Relaxed structures: SrZrPd2Sb2

In SrZrPd2Sb2, every Sb atom was replaced by P, As or Bi. Each began in the structure of SrZrPd2Sb2, and the atoms and the lattice relaxed within its symmetry.

SrZrPd2Sb2 (R3m), relaxed in LAK (VASP):
{"group": "R3m", "cell": {"a": 4.671, "c": 24.511}, "sites": [["Pd", "3a", 0, 0, 0.1166], ["Pd", "3a", 0, 0, 0.6428], ["Sb", "3a", 0, 0, 0.0044], ["Sb", "3a", 0, 0, 0.4906], ["Sr", "3a", 0, 0, 0.2474], ["Zr", "3a", 0, 0, 0.7482]]}

SrZrPd2Bi2 (R3m), relaxed in LAK (VASP):
{"group": "R3m", "cell": {"a": 4.803, "c": 24.608}, "sites": [["Bi", "3a", 0, 0, 0.0027], ["Bi", "3a", 0, 0, 0.4932], ["Pd", "3a", 0, 0, 0.1163], ["Pd", "3a", 0, 0, 0.6412], ["Sr", "3a", 0, 0, 0.2483], ["Zr", "3a", 0, 0, 0.7482]]}

SrZrPd2Bi2 (R3m), held on the lattice of SrZrPd2Sb2, relaxed in PBEsol (VASP):
{"group": "R3m", "cell": {"a": 4.546, "c": 23.82}, "sites": [["Bi", "3a", 0, 0, 0.5049], ["Bi", "3a", 0, 0, 0.9962], ["Pd", "3a", 0, 0, 0.3627], ["Pd", "3a", 0, 0, 0.882], ["Sr", "3a", 0, 0, 0.7522], ["Zr", "3a", 0, 0, 0.2521]]}
